Crystal record: CsHoMnSe3 (Cmcm)

The starting structure is Materials Project mp-1213649.

VASP relaxed the atoms and the lattice in PBE, with PBE PAW potentials (Mn_pv, Se, Cs_sv, Ho_3), a 520 eV cutoff, Gaussian smearing of 0.05 eV and 3×3×2 k-points along the computed cell's own vectors. The spins are collinear and spin–orbit coupling is left out, so no moment has an orbital part. An atom's moment is the part within a sphere round it, so the atoms' moments needn't add up to the cell's. In a test, such moments on V to Ni lay typically 0.2 to 0.4 μB from measured ordered moments. In a test, a search of spin orders like the one below ended with antiparallel spins for three in four known antiferromagnets, and with parallel ones for seven in eight ferromagnets.

Computing times, on virtual CPUs of a shared Intel Xeon server
Method | k-points | Work | Runs | Total CPU time
PBE (VASP) | 3×3×2 | 1 cell of 24 atoms, relaxed | 8 | 7 h
A total includes any relaxation, mostly from another method's geometry, and further runs for band edges, spin states, other properties or references, whose cells and meshes can differ.

The 4f electrons of Ho are frozen in the core, as in Ho³⁺, so no computed moment includes theirs. By Hund's rules the free ion has 10 μB, from spin and orbit together, and a crystal's field can lower that. The PBE formation energy is against the pure elements, each relaxed by the same method. It includes the fitted corrections of Wang et al. (2021) that the Materials Project uses: −0.472 eV for each Se. In a test on known compounds, such values lay typically 0.05 eV per atom from measured enthalpies, and over 0.18 in one case of ten. It doesn't show whether the crystal is stable against other compounds.

The crystal is orthorhombic (Cmcm). Its 24-atom cell in fractional coordinates:
a, b, c = 8.393, 8.402, 11.036 Å; α, β, γ = 90°, 90°, 75.51°
Mn 0.0689 0.7328 0.25
Mn 0.9311 0.7672 0.75
Mn 0.0689 0.2328 0.25
Mn 0.9311 0.2672 0.75
Se 0.2294 0.6927 0.0583
Se 0.7706 0.8073 0.9417
Se 0.7706 0.8073 0.5583
Se 0.2294 0.6927 0.4417
Se 0.8906 0.5273 0.25
Se 0.1094 0.9727 0.75
Se 0.2294 0.1927 0.0583
Se 0.7706 0.3073 0.9417
Se 0.7706 0.3073 0.5583
Se 0.2294 0.1927 0.4417
Se 0.8906 0.0273 0.25
Se 0.1094 0.4727 0.75
Cs 0.5138 0.8715 0.25
Cs 0.4862 0.6285 0.75
Cs 0.5138 0.3715 0.25
Cs 0.4862 0.1285 0.75
Ho 0 0 0
Ho 0 0 0.5
Ho 0 0.5 0
Ho 0 0.5 0.5

Spin moments in μB, without the 4f electrons of Ho, in the same order of atoms:
PBE: 4.05 −4.05 −4.05 4.05 0.04 −0.04 −0.04 0.04 0.00 0.00 −0.04 0.04 0.04 −0.04 0.00 0.00 0.00 0.00 0.00 0.00 0.00 0.00 0.00 0.00

Net spin moment of the 24-atom cell, without the 4f electrons of Ho: PBE gives 0.00 μB
Formation energy: PBE gives −1.587 eV/atom
Volume: PBE gives 31.40 Å³ per atom

In PBE the state given has antiparallel spins that cancel, and a gap at the computed k-points. Its spins started with sizes of 5 μB on Mn. The cell was doubled to hold this order. The crystal was first relaxed from a start with parallel spins, and two other patterns of signs were then tried at that geometry. The lower lay 79 meV per atom of Mn below the first state, so it was relaxed in its turn and is the one given. The first had parallel spins, with a net moment of 20.00 μB for this cell. An order that wasn't tried may lie lower. The relaxation kept the symmetry of the atoms and their starting spins. Any distortions of under 0.02 Å were then averaged out.